Relaxed structures: BaCo2CO

In BaCo2CO, every Ba atom was replaced by Ca, Sr or Pb. Each began in the structure of BaCo2CO, and the atoms and the lattice relaxed within its symmetry.

PbCo2CO (Fmmm), held on the lattice of BaCo2CO, spin-polarized, relaxed in PBE (VASP):
{"group": "Fmmm", "cell": {"a": 8.645, "b": 8.869, "c": 9.039}, "sites": [["C", "8g", 0.1566, 0, 0], ["Co", "8g", 0.1418, 0, 0.5], ["Co", "8h", 0, 0.1347, 0], ["O", "8h", 0, 0.1604, 0.5], ["Pb", "8f", 0.25, 0.25, 0.25]]}
